PdNiV (P4/nmm)

This crystal was derived from PdNiGe (P4/nmm) by replacing Ge by V.

We optimised the atoms and lattice with plane-wave PBEsol in VASP, keeping the symmetry. We then ran r2SCAN (VASP) on the result.

Computing times, on virtual CPUs of a shared server
Method | k-points | One run
PBEsol (VASP) | 11×11×7 | 2.8 min on 2 CPUs
r2SCAN (VASP) | 11×11×7 | 2.2 min on 12 CPUs
One run is the wall time to compute the 6-atom cell from scratch, at fixed geometry with those k-points, plus any analysis of its bands, orbitals and charges, which differs between methods.

A machine-learned potential finds that this structure, once disturbed, distorts and gains at least 196 meV per atom. The plasma energy is the unscreened one, from the bands' slopes on the Fermi surface, which was sampled on a fine grid of its own, and not on the k-mesh. It is not the plasmon's energy, which is shifted by transitions between bands. Among metals that have been measured, Drude fits to optical data mostly come within 10% of such values for simple and noble metals. They are up to about 40% lower for transition metals and their compounds, and lower still for strongly correlated ones. The mean over directions is a root mean square. Bulk PdNiV was computed with parallel spins. At its relaxed geometry under PBEsol, the lower of two antiparallel starts ends within 15 meV per magnetic atom, so the true order is left open.

The crystal is tetragonal (P4/nmm). Its primitive cell in POSCAR format:
PdNiV
1.0
3.3591 0 0
0 3.3591 0
0 0 7.0537
Ni V Pd
2 2 2
Direct
0.5 0.5 0
0 0 0
0.5 0 0.2447
0 0.5 0.7553
0.5 0 0.6142
0 0.5 0.3858

Method | Formation energy (eV/atom) | Spin moment per atom (μB) | Volume per atom (Å³) | Drude plasma energy (mean over directions), in eV
PBEsol | 0.042 | 0.29 | 13.27 | 3.18
r2SCAN | n/a | 0.49 | n/a | n/a

It has no band gap in PBEsol. The machine-learned potential SevenNet-0 has no result, as it relaxes the crystal to another structure.

In PBEsol it is unstable against its elements.